Relaxed structures: Ga4Al2N5P

Hydrostatic pressure was applied to Ga4Al2N5P. The atoms and the lattice relaxed at each pressure.

Ga4Al2N5P (Cm), relaxed in PBEsol (VASP):
{"group": "Cm", "cell": {"a": 12.129, "b": 3.264, "c": 7.776, "beta": 105.12}, "sites": [["Al", "2a", 0.0274, 0, 0.5956], ["Al", "2a", 0.445, 0, 0.888], ["Ga", "2a", 0.1117, 0, 0.2273], ["Ga", "2a", 0.2308, 0.5, 0.9767], ["Ga", "2a", 0.2866, 0.5, 0.5365], ["Ga", "2a", 0.3946, 0, 0.2704], ["N", "2a", 0.0933, 0.5, 0.0759], ["N", "2a", 0.2704, 0, 0.3891], ["N", "2a", 0.3279, 0, 0.0192], ["N", "2a", 0.4266, 0.5, 0.7433], ["N", "2a", 0.4836, 0.5, 0.3448], ["P", "2a", 0.1522, 0.5, 0.6831]]}

Ga4Al2N5P (Cm), at 2 GPa, relaxed in r2SCAN (VASP):
{"group": "Cm", "cell": {"a": 12.095, "b": 3.26, "c": 7.741, "beta": 105.1}, "sites": [["Al", "2a", 0.028, 0, 0.5965], ["Al", "2a", 0.445, 0, 0.8882], ["Ga", "2a", 0.1115, 0, 0.2273], ["Ga", "2a", 0.2306, 0.5, 0.9756], ["Ga", "2a", 0.2866, 0.5, 0.5372], ["Ga", "2a", 0.3946, 0, 0.2705], ["N", "2a", 0.0928, 0.5, 0.0754], ["N", "2a", 0.2702, 0, 0.389], ["N", "2a", 0.3282, 0, 0.0185], ["N", "2a", 0.4273, 0.5, 0.7437], ["N", "2a", 0.4835, 0.5, 0.346], ["P", "2a", 0.1516, 0.5, 0.6822]]}

Ga4Al2N5P (Cm), at 2 GPa, relaxed in PBEsol (VASP):
{"group": "Cm", "cell": {"a": 12.08, "b": 3.251, "c": 7.748, "beta": 105.14}, "sites": [["Al", "2a", 0.0272, 0, 0.5957], ["Al", "2a", 0.445, 0, 0.888], ["Ga", "2a", 0.1118, 0, 0.2274], ["Ga", "2a", 0.2308, 0.5, 0.977], ["Ga", "2a", 0.2865, 0.5, 0.5365], ["Ga", "2a", 0.3947, 0, 0.2703], ["N", "2a", 0.0932, 0.5, 0.0759], ["N", "2a", 0.2704, 0, 0.3889], ["N", "2a", 0.3279, 0, 0.019], ["N", "2a", 0.4265, 0.5, 0.7435], ["N", "2a", 0.4837, 0.5, 0.3448], ["P", "2a", 0.1522, 0.5, 0.6832]]}

Ga4Al2N5P (Cm), at 4 GPa, relaxed in r2SCAN (VASP):
{"group": "Cm", "cell": {"a": 12.048, "b": 3.247, "c": 7.714, "beta": 105.12}, "sites": [["Al", "2a", 0.0278, 0, 0.5965], ["Al", "2a", 0.4451, 0, 0.8881], ["Ga", "2a", 0.1115, 0, 0.2272], ["Ga", "2a", 0.2308, 0.5, 0.9759], ["Ga", "2a", 0.2866, 0.5, 0.5371], ["Ga", "2a", 0.3948, 0, 0.2705], ["N", "2a", 0.0927, 0.5, 0.0753], ["N", "2a", 0.2702, 0, 0.3889], ["N", "2a", 0.3282, 0, 0.0184], ["N", "2a", 0.4271, 0.5, 0.7439], ["N", "2a", 0.4837, 0.5, 0.3459], ["P", "2a", 0.1516, 0.5, 0.6824]]}

Ga4Al2N5P (Cm), at 4 GPa, relaxed in PBEsol (VASP):
{"group": "Cm", "cell": {"a": 12.033, "b": 3.237, "c": 7.719, "beta": 105.15}, "sites": [["Al", "2a", 0.0271, 0, 0.5957], ["Al", "2a", 0.445, 0, 0.8879], ["Ga", "2a", 0.1118, 0, 0.2274], ["Ga", "2a", 0.2308, 0.5, 0.9773], ["Ga", "2a", 0.2865, 0.5, 0.5364], ["Ga", "2a", 0.3949, 0, 0.2703], ["N", "2a", 0.0931, 0.5, 0.0758], ["N", "2a", 0.2704, 0, 0.3887], ["N", "2a", 0.3279, 0, 0.0188], ["N", "2a", 0.4263, 0.5, 0.7436], ["N", "2a", 0.4839, 0.5, 0.3447], ["P", "2a", 0.1523, 0.5, 0.6834]]}

Ga4Al2N5P (Cm), at 6 GPa, relaxed in r2SCAN (VASP):
{"group": "Cm", "cell": {"a": 12.007, "b": 3.236, "c": 7.688, "beta": 105.13}, "sites": [["Al", "2a", 0.0278, 0, 0.5965], ["Al", "2a", 0.4451, 0, 0.8881], ["Ga", "2a", 0.1115, 0, 0.2271], ["Ga", "2a", 0.2306, 0.5, 0.9761], ["Ga", "2a", 0.2866, 0.5, 0.5371], ["Ga", "2a", 0.3949, 0, 0.2705], ["N", "2a", 0.0926, 0.5, 0.0752], ["N", "2a", 0.2702, 0, 0.3887], ["N", "2a", 0.3282, 0, 0.0182], ["N", "2a", 0.4271, 0.5, 0.744], ["N", "2a", 0.4838, 0.5, 0.3459], ["P", "2a", 0.1517, 0.5, 0.6825]]}

Ga4Al2N5P (Cm), at 6 GPa, relaxed in PBEsol (VASP):
{"group": "Cm", "cell": {"a": 11.986, "b": 3.226, "c": 7.691, "beta": 105.17}, "sites": [["Al", "2a", 0.027, 0, 0.5957], ["Al", "2a", 0.4451, 0, 0.8879], ["Ga", "2a", 0.1119, 0, 0.2275], ["Ga", "2a", 0.2307, 0.5, 0.9774], ["Ga", "2a", 0.2864, 0.5, 0.5364], ["Ga", "2a", 0.3951, 0, 0.2702], ["N", "2a", 0.0931, 0.5, 0.0758], ["N", "2a", 0.2705, 0, 0.3886], ["N", "2a", 0.3278, 0, 0.0186], ["N", "2a", 0.4262, 0.5, 0.7438], ["N", "2a", 0.484, 0.5, 0.3446], ["P", "2a", 0.1522, 0.5, 0.6835]]}
